Crystal record: GdVO3 (P21/c)

The starting structure is Materials Project mp-541177.

Method
VASP relaxed the atoms and the lattice in PBE+U, with PBE PAW potentials (O, V_pv, Gd), a 520 eV cutoff, Gaussian smearing of 0.05 eV, U = 3.25 eV on V d, U = 6 eV on Gd f and 3×4×4 k-points along the computed cell's own vectors. The spins are collinear and spin–orbit coupling is left out, so no moment has an orbital part. An atom's moment is the part within a sphere round it, so the atoms' moments needn't add up to the cell's. In a test, such moments on V to Ni lay typically 0.2 to 0.4 μB from measured ordered moments. In a test, a search of spin orders like the one below ended with antiparallel spins for three in four known antiferromagnets, and with parallel ones for seven in eight ferromagnets.

Computing times, on virtual CPUs of a shared Intel Xeon server
Method | k-points | Work | Runs | Total CPU time
PBE+U (VASP) | 3×4×4 | 1 cell of 20 atoms, relaxed | 11 | 38 h
A total includes any relaxation, mostly from another method's geometry, and further runs for band edges, spin states, other properties or references, whose cells and meshes can differ.

The relaxed crystal lies within 0.1 Å of the higher symmetry Pnma. In a test of crystals so near a higher symmetry, about one in twenty had stopped over 1 meV per atom short of its minimum. The PBE+U formation energy is against the pure elements, each relaxed by the same method but with no U on V. It includes the fitted corrections of Wang et al. (2021) that the Materials Project uses: −0.687 eV for each O and −1.700 eV for each V. In a test on known compounds, such values lay typically 0.05 eV per atom from measured enthalpies, and over 0.18 in one case of ten. It doesn't show whether the crystal is stable against other compounds.

Structure
The crystal is monoclinic (P21/c). Its 20-atom cell in JSON:
{"lattice_angstrom": [[7.757, 0.0, 0.0021], [0.0, 5.4151, 0.0], [-0.0118, 0.0, 5.6964]], "species": ["O", "O", "O", "O", "O", "O", "O", "O", "O", "O", "O", "O", "V", "V", "V", "V", "Gd", "Gd", "Gd", "Gd"], "fractional": [[0.2498, 0.1105, 0.9631], [0.7502, 0.6105, 0.5369], [0.2498, 0.3895, 0.4631], [0.7502, 0.8895, 0.0369], [0.444, 0.6907, 0.7971], [0.556, 0.1907, 0.7029], [0.0568, 0.8089, 0.2968], [0.9432, 0.3089, 0.2032], [0.556, 0.3093, 0.2029], [0.444, 0.8093, 0.2971], [0.9432, 0.1911, 0.7032], [0.0568, 0.6911, 0.7968], [0.5, 0.5, 0.5], [0.5, 0.0, 0.0], [0.0, 0.0, 0.0], [0.0, 0.5, 0.5], [0.25, 0.9789, 0.5666], [0.75, 0.4789, 0.9334], [0.25, 0.5211, 0.0666], [0.75, 0.0211, 0.4334]]}

Spin moments in μB, in the same order of atoms:
PBE+U: 0.00 0.00 0.00 0.00 0.00 0.00 −0.01 0.01 0.00 0.00 −0.01 0.01 1.82 −1.82 1.83 −1.83 6.84 −6.84 −6.84 6.84

Results
Property | Method and value
Net spin moment of the 20-atom cell | PBE+U gives 0.00 μB
Formation energy | PBE+U gives −3.241 eV/atom
Volume | PBE+U gives 11.96 Å³ per atom

In PBE+U the state given has antiparallel spins that cancel, and a gap at the computed k-points. Its spins started with sizes of 3 μB on V and 7 μB on Gd. The crystal was first relaxed from a start with parallel spins, and two other patterns of signs were then tried at that geometry. The lower lay 12 meV per atom of Gd or V below the first state, so it was relaxed in its turn and is the one given. The first had parallel spins, with a net moment of 36.00 μB for this cell. An order that wasn't tried may lie lower. The relaxation kept the symmetry of the atoms and their starting spins. Any distortions of under 0.02 Å were then averaged out.